Cubic LuCr4Mn3O12 from first principles

The starting structure is that of LuFe4Cu3O12 (Im-3), with Fe replaced by Cr, and Cu replaced by Mn. With the Lu_3 pseudopotential, Lu's bonds to O and F come out up to about 1% shorter than in all-electron runs with the same functional, and volumes up to 4% smaller.

Method
VASP relaxed the atoms and the lattice in PBE+U, with PBE PAW potentials (O, Cr_pv, Mn_pv, Lu_3), a 520 eV cutoff, Gaussian smearing of 0.05 eV, U = 3.7 eV on Cr d, U = 3.9 eV on Mn d and 4×4×4 k-points along the computed cell's own vectors. r2SCAN was run once at that geometry, with no U, from the same starting spins. Its potential for Cr has the 3p shell in the core. The spins are collinear and spin–orbit coupling is left out, so no moment has an orbital part. An atom's moment is the part within a sphere round it, so the atoms' moments needn't add up to the cell's. In a test, such moments on V to Ni lay typically 0.2 to 0.4 μB from measured ordered moments. In a test, a search of spin orders like the one below ended with antiparallel spins for three in four known antiferromagnets, and with parallel ones for seven in eight ferromagnets.

Computing times, on virtual CPUs of a shared Intel Xeon server
Method | k-points | Work | Runs | Total CPU time
PBE+U (VASP) | 4×4×4 | 1 cell of 20 atoms, relaxed | 4 | 38 min
r2SCAN (VASP) | 4×4×4 | 1 cell of 20 atoms, fixed geometry | 1 | 16 min
A total includes any relaxation, mostly from another method's geometry, and further runs for band edges, spin states, other properties or references, whose cells and meshes can differ.

The PBE+U formation energy is against the pure elements, each relaxed by the same method but with no U on Cr or Mn. It includes the fitted corrections of Wang et al. (2021) that the Materials Project uses: −0.687 eV for each O, −1.999 eV for each Cr and −1.668 eV for each Mn. In a test on known compounds, such values lay typically 0.05 eV per atom from measured enthalpies, and over 0.18 in one case of ten. It doesn't show whether the crystal is stable against other compounds.

Structure
The crystal is cubic (Im-3). Its 20-atom cell in JSON:
{"lattice_angstrom": [[-3.7298, 3.7298, 3.7298], [3.7298, -3.7298, 3.7298], [3.7298, 3.7298, -3.7298]], "species": ["O", "O", "O", "O", "O", "O", "O", "O", "O", "O", "O", "O", "Cr", "Cr", "Cr", "Cr", "Mn", "Mn", "Mn", "Lu"], "fractional": [[0.3032, 0.1313, 0.8281], [0.6968, 0.8687, 0.1719], [0.6968, 0.5249, 0.8281], [0.3032, 0.4751, 0.1719], [0.1313, 0.8281, 0.3032], [0.8687, 0.1719, 0.6968], [0.5249, 0.8281, 0.6968], [0.4751, 0.1719, 0.3032], [0.8281, 0.3032, 0.1313], [0.1719, 0.6968, 0.8687], [0.8281, 0.6968, 0.5249], [0.1719, 0.3032, 0.4751], [0.0, 0.0, 0.5], [0.5, 0.0, 0.0], [0.0, 0.5, 0.0], [0.5, 0.5, 0.5], [0.5, 0.0, 0.5], [0.0, 0.5, 0.5], [0.5, 0.5, 0.0], [0.0, 0.0, 0.0]]}

Spin moments in μB, in the same order of atoms:
PBE+U: −0.04 −0.04 −0.04 −0.04 −0.04 −0.04 −0.04 −0.04 −0.04 −0.04 −0.04 −0.04 2.90 2.90 2.90 2.90 3.98 3.98 3.98 0.05
r2SCAN: 0.01 0.01 0.01 0.01 0.01 0.01 0.01 0.01 0.01 0.01 0.01 0.01 2.84 2.84 2.84 2.84 3.88 3.88 3.88 0.04

Results
Net spin moment of the 20-atom cell: PBE+U gives 24.00 μB, r2SCAN gives 23.99 μB
Formation energy: PBE+U gives −2.415 eV/atom
Volume: PBE+U gives 10.38 Å³ per atom

In PBE+U the state given has parallel spins, and a gap at the computed k-points. Its spins started with sizes of 4 μB on Cr and 5 μB on Mn. The crystal was first relaxed from a start with parallel spins, and two other patterns of signs were then tried at that geometry. The first state is the one given. The nearest other had antiparallel spins that don't cancel, with a net moment of 4.00 μB for this cell, and lay 13 meV per atom of Cr or Mn above it. An order that wasn't tried may lie lower. The relaxation kept the symmetry of the atoms and their starting spins. Any distortions of under 0.02 Å were then averaged out.